Relaxed structures: TiV2Mn

Films of TiV2Mn were cut with (010) or (100) faces. Each has the bulk's composition, and bare surfaces. Indices refer to the conventional cell of the ordered crystal (Immm). The in-plane lattice was held at the bulk's, and all atoms relaxed.

The (010) surface of TiV2Mn (Immm), 12.4 Å film, relaxed in PBEsol:
24
Lattice="2.9208 0 0 0 8.5409 0 0 0 23.3032" pbc="T T F"
Ti 1.46 4.27 6.539
V 0 1.842 6.588
V 0 6.699 6.588
Mn 1.46 0 6.692
V 1.46 2.22 8.544
Mn 0 4.27 8.454
V 1.46 6.32 8.544
Ti 0 0 8.7
Ti 1.46 4.27 10.567
Mn 1.46 0 10.704
V 0 2.015 10.651
V 0 6.526 10.651
Mn 0 4.27 12.6
Ti 0 0 12.736
V 1.46 2.256 12.653
V 1.46 6.285 12.653
Ti 1.46 4.27 14.603
Mn 1.46 0 14.849
V 0 2.05 14.759
V 0 6.491 14.759
Mn 0 4.27 16.611
V 1.46 2.428 16.715
V 1.46 6.113 16.715
Ti 0 0 16.764

The (010) surface of TiV2Mn (Immm), 12.4 Å film, relaxed in r2SCAN:
24
Lattice="2.9422 0 0 0 8.6092 0 0 0 23.3032" pbc="T T F"
V 0 1.834 6.54
Ti 1.471 4.305 6.511
V 0 6.775 6.54
Mn 1.471 0 6.648
Mn 0 4.305 8.436
V 1.471 2.249 8.511
V 1.471 6.36 8.511
Ti 0 0 8.675
V 0 2.014 10.64
Ti 1.471 4.305 10.559
V 0 6.595 10.64
Mn 1.471 0 10.694
Mn 0 4.305 12.609
Ti 0 0 12.744
V 1.471 2.29 12.663
V 1.471 6.319 12.663
Ti 1.471 4.305 14.629
V 0 2.056 14.792
V 0 6.554 14.792
Mn 1.471 0 14.867
Mn 0 4.305 16.655
Ti 0 0 16.792
V 1.471 2.471 16.763
V 1.471 6.139 16.763
